Relaxed structures: HfRuPdGa

One point defect at a time was put into HfRuPdGa: Ga vacancy; Ga-on-Pd antisite; H interstitial. The perfect cell has 32 atoms. Its lattice was held, and the atoms relaxed.

A neutral Ga vacancy in HfRuPdGa (I-4m2), 32-atom cell, relaxed in r2SCAN:
{"group": "I-4m2", "cell": {"a": 8.453, "c": 13.956}, "sites": [["Ga", "2b", 0, 0, 0.5], ["Ga", "4f", 0, 0.5, 0.5002], ["Ga", "8h", 0.2498, 0.2502, 0.75], ["Hf", "2c", 0, 0.5, 0.25], ["Hf", "2d", 0, 0.5, 0.75], ["Hf", "4e", 0, 0, 0.2564], ["Hf", "8g", 0.2365, 0.2365, 0], ["Pd", "8i", 0, 0.2468, 0.1301], ["Pd", "8i", 0, 0.2503, 0.6182], ["Ru", "8i", 0, 0.251, 0.869], ["Ru", "8i", 0, 0.254, 0.3796]]}

A neutral Ga vacancy in HfRuPdGa (I-4m2), 32-atom cell, relaxed in PBEsol:
{"group": "I-4m2", "cell": {"a": 8.388, "c": 13.955}, "sites": [["Ga", "2b", 0, 0, 0.5], ["Ga", "4f", 0, 0.5, 0.5001], ["Ga", "8h", 0.2497, 0.2503, 0.75], ["Hf", "2c", 0, 0.5, 0.25], ["Hf", "2d", 0, 0.5, 0.75], ["Hf", "4e", 0, 0, 0.2567], ["Hf", "8g", 0.2362, 0.2362, 0], ["Pd", "8i", 0, 0.2466, 0.1301], ["Pd", "8i", 0, 0.2506, 0.6182], ["Ru", "8i", 0, 0.2508, 0.8692], ["Ru", "8i", 0, 0.254, 0.3795]]}

A neutral Ga-on-Pd antisite in HfRuPdGa (I-4m2), 32-atom cell, relaxed in r2SCAN:
{"group": "I-4m2", "cell": {"a": 8.453, "c": 13.956}, "sites": [["Ga", "2a", 0, 0, 0], ["Ga", "8i", 0, 0.2496, 0.3759], ["Ga", "8i", 0, 0.2511, 0.871], ["Hf", "8i", 0, 0.2514, 0.1275], ["Hf", "8i", 0, 0.2516, 0.6233], ["Pd", "2b", 0, 0, 0.5], ["Pd", "4f", 0, 0.5, 0.0009], ["Pd", "8h", 0.2496, 0.2504, 0.75], ["Ru", "2c", 0, 0.5, 0.25], ["Ru", "2d", 0, 0.5, 0.75], ["Ru", "4e", 0, 0, 0.252], ["Ru", "8g", 0.244, 0.244, 0]]}

A neutral Ga-on-Pd antisite in HfRuPdGa (I-4m2), 32-atom cell, relaxed in PBEsol:
{"group": "I-4m2", "cell": {"a": 8.388, "c": 13.955}, "sites": [["Ga", "2a", 0, 0, 0], ["Ga", "8i", 0, 0.2497, 0.3759], ["Ga", "8i", 0, 0.2514, 0.8709], ["Hf", "8i", 0, 0.2513, 0.1276], ["Hf", "8i", 0, 0.2515, 0.6233], ["Pd", "2b", 0, 0, 0.5], ["Pd", "4f", 0, 0.5, 0.0009], ["Pd", "8h", 0.2497, 0.2503, 0.75], ["Ru", "2c", 0, 0.5, 0.25], ["Ru", "2d", 0, 0.5, 0.75], ["Ru", "4e", 0, 0, 0.2521], ["Ru", "8g", 0.2441, 0.2441, 0]]}

A neutral H interstitial in HfRuPdGa (I-4m2), 32-atom cell, relaxed in r2SCAN:
33
Lattice="-8.4534 0 0 0 -8.4534 0 4.2267 4.2267 6.9779" pbc="T T T"
Hf -4.227 -4.318 0.019
Ga -6.343 -2.177 0.01
Ga -2.11 -2.177 0.01
Hf -4.227 -0.036 0.019
Pd 0 -6.404 1.654
Ru -6.355 -4.301 1.749
Ru -2.099 -4.301 1.749
Pd -4.227 -2.177 1.713
Pd 0 -2.177 1.695
Ru -6.355 -0.054 1.749
Ru -2.099 -0.054 1.749
Pd -4.227 -6.404 1.77
Ga -4.227 -4.292 3.481
Ga 0 -4.196 3.469
Hf -6.33 -2.177 3.473
Hf -2.124 -2.177 3.473
Ga 0 -0.158 3.469
Ga -4.227 -0.063 3.481
Hf -6.335 2.049 3.494
Hf -2.119 2.049 3.494
H 0 2.049 3.674
Pd -2.105 -4.291 5.231
Pd 2.105 -4.291 5.231
Ru -4.227 -2.177 5.208
Ru 0 -2.177 5.228
Pd -2.105 -0.064 5.231
Pd 2.105 -0.064 5.231
Ru -4.227 2.049 5.217
Ru 0 2.049 5.337
Ga -2.109 -2.177 6.96
Ga 2.109 -2.177 6.96
Hf -4.227 -0.065 6.952
Hf -4.227 4.164 6.952

A neutral H interstitial in HfRuPdGa (I-4m2), 32-atom cell, relaxed in PBEsol:
33
Lattice="-8.3882 0 0 0 -8.3882 0 4.1941 4.1941 6.9775" pbc="T T T"
Hf -4.194 -4.279 0.016
Ga -6.294 -2.161 0.01
Ga -2.094 -2.161 0.01
Hf -4.194 -0.042 0.016
Pd 0 -6.355 1.661
Ru -6.303 -4.266 1.749
Ru -2.085 -4.266 1.749
Pd -4.194 -2.161 1.718
Pd 0 -2.161 1.705
Ru -6.303 -0.056 1.749
Ru -2.085 -0.056 1.749
Pd -4.194 -6.355 1.759
Ga -4.194 -4.257 3.482
Ga 0 -4.171 3.476
Hf -6.279 -2.161 3.476
Hf -2.109 -2.161 3.476
Ga 0 -0.151 3.476
Ga -4.194 -0.064 3.482
Hf -6.278 2.033 3.492
Hf -2.11 2.033 3.492
H 0 2.033 3.637
Pd -2.09 -4.259 5.233
Pd 2.09 -4.259 5.233
Ru -4.194 -2.161 5.215
Ru 0 -2.161 5.231
Pd -2.09 -0.063 5.233
Pd 2.09 -0.063 5.233
Ru -4.194 2.033 5.22
Ru 0 2.033 5.319
Ga -2.093 -2.161 6.961
Ga 2.093 -2.161 6.961
Hf -4.194 -0.062 6.956
Hf -4.194 4.129 6.956
